Monoclinic BaSr5S2Te2Se2 from first principles

This crystal was derived from Ba3SSe2 (P-3m1) by making a 1 + 1 superlattice of Se and Te (11-20) planes ({110} on the underlying cubic axes), then replacing 83.3% of the Ba by Sr in an ordered pattern.

Structure relaxed by r2SCAN in the program VASP. Also run on that structure: the hybrid HSE06 (VASP).

Computing times, on virtual CPUs of a shared Intel Xeon server
Method | k-points | One run
r2SCAN (VASP) | 5×3×2 | not given
GLLB-SC (GPAW) | 5×3×2 | 2.9 min on 2 CPUs
HSE06 (VASP) | 3×2×1 | not given
One run is the wall time to compute the 12-atom cell from scratch, at fixed geometry with those k-points, plus any analysis of its bands, orbitals and charges, which differs between methods.

Spin-orbit coupling is left out of the properties listed below, though the crystal holds Te. The formation energy's elemental references include the S8 molecule.

data_BaSr5S2Te2Se2
_symmetry_space_group_name_H-M 'Pm'
_symmetry_Int_Tables_number 6
_cell_length_a 7.849
_cell_length_b 4.539
_cell_length_c 11.133
_cell_angle_alpha 90
_cell_angle_beta 90.23
_cell_angle_gamma 90
loop_
_atom_site_label
_atom_site_fract_x
_atom_site_fract_y
_atom_site_fract_z
S1 0.0076 0 0.4921
S2 0.4931 0.5 0.4971
Te1 0.3324 0 0.1753
Se1 0.8342 0.5 0.1731
Te2 0.6602 0 0.8331
Se2 0.1709 0.5 0.8314
Sr1 0.0002 0 0.0014
Sr2 0.4979 0.5 0.0041
Sr3 0.3264 0 0.6547
Ba1 0.8411 0.5 0.6501
Sr4 0.6748 0 0.3413
Sr5 0.1611 0.5 0.3463

Method | Band gap (eV) | Formation energy (eV/atom) | Volume per atom (Å³) | Bulk modulus (GPa)
r2SCAN | 2.22 | −2.246 | 33.06 | 42
HSE06 | 2.65 | n/a | n/a | n/a

In r2SCAN the gap is direct in this ordered cell; the valence edge is mainly Te p and Se p; the conduction edge is mainly Sr d and Ba d. GLLB-SC in the program GPAW disagrees on the band gap, giving 3.72 eV. The hybrid DD-r2SCANH in the program VASP has no result, as it needs a permittivity, and no sound one was reached.

At 0 K, PBEsol in the program GPAW finds no imaginary vibration at the zone centre. Its r2SCAN energy of mixing from Ba3STeSe and Sr3STeSe in the P2/m structure is +11 meV/atom.